Relaxed structures: TaNb2Mo3

In TaNb2Mo3, one Nb atom in 8 was replaced by Ti or V. All runs used one cell of 24 atoms, in which the atoms and the lattice relaxed.

Ti substituting for Nb in TaNb2Mo3 (P4/mmm), 1 in 8, relaxed in r2SCAN:
{"group": "I4mm", "cell": {"a": 6.426, "c": 19.282}, "sites": [["Mo", "8c", 0.2498, 0.2498, 0.5836], ["Mo", "8c", 0.2499, 0.2499, 0.7499], ["Mo", "8c", 0.25, 0.25, 0.9165], ["Nb", "2a", 0, 0, 0.3323], ["Nb", "2a", 0, 0, 0.6666], ["Nb", "2a", 0, 0, 0.8337], ["Nb", "4b", 0, 0.5, 0.1665], ["Nb", "4b", 0, 0.5, 0.3334], ["Ta", "2a", 0, 0, 0.0012], ["Ta", "2a", 0, 0, 0.4998], ["Ta", "4b", 0, 0.5, 0], ["Ti", "2a", 0, 0, 0.1665]]}

Ti substituting for Nb in TaNb2Mo3 (P4/mmm), 1 in 8, relaxed in PBEsol:
{"group": "I4mm", "cell": {"a": 6.379, "c": 19.145}, "sites": [["Mo", "8c", 0.2499, 0.2499, 0.2498], ["Mo", "8c", 0.25, 0.25, 0.5837], ["Mo", "8c", 0.25, 0.25, 0.9164], ["Nb", "2a", 0, 0, 0.3323], ["Nb", "2a", 0, 0, 0.6666], ["Nb", "2a", 0, 0, 0.8335], ["Nb", "4b", 0, 0.5, 0.1666], ["Nb", "4b", 0, 0.5, 0.3333], ["Ta", "2a", 0, 0, 0.0011], ["Ta", "2a", 0, 0, 0.4999], ["Ta", "4b", 0, 0.5, 0], ["Ti", "2a", 0, 0, 0.1666]]}

V substituting for Nb in TaNb2Mo3 (P4/mmm), 1 in 8, relaxed in r2SCAN:
{"group": "I4mm", "cell": {"a": 6.414, "c": 19.231}, "sites": [["Mo", "8c", 0.2477, 0.2477, 0.2489], ["Mo", "8c", 0.2479, 0.2479, 0.0845], ["Mo", "8c", 0.25, 0.25, 0.9165], ["Nb", "2a", 0, 0, 0.3321], ["Nb", "2a", 0, 0, 0.6666], ["Nb", "2a", 0, 0, 0.8334], ["Nb", "4b", 0, 0.5, 0.1666], ["Nb", "4b", 0, 0.5, 0.3333], ["Ta", "2a", 0, 0, 0.0012], ["Ta", "2a", 0, 0, 0.5001], ["Ta", "4b", 0, 0.5, 0.0002], ["V", "2a", 0, 0, 0.1664]]}

V substituting for Nb in TaNb2Mo3 (P4/mmm), 1 in 8, relaxed in PBEsol:
{"group": "I4mm", "cell": {"a": 6.368, "c": 19.1}, "sites": [["Mo", "8c", 0.2477, 0.2477, 0.2489], ["Mo", "8c", 0.2479, 0.2479, 0.0846], ["Mo", "8c", 0.25, 0.25, 0.9165], ["Nb", "2a", 0, 0, 0.3321], ["Nb", "2a", 0, 0, 0.6666], ["Nb", "2a", 0, 0, 0.8333], ["Nb", "4b", 0, 0.5, 0.1667], ["Nb", "4b", 0, 0.5, 0.3332], ["Ta", "2a", 0, 0, 0.0012], ["Ta", "2a", 0, 0, 0.5002], ["Ta", "4b", 0, 0.5, 0.0002], ["V", "2a", 0, 0, 0.1665]]}
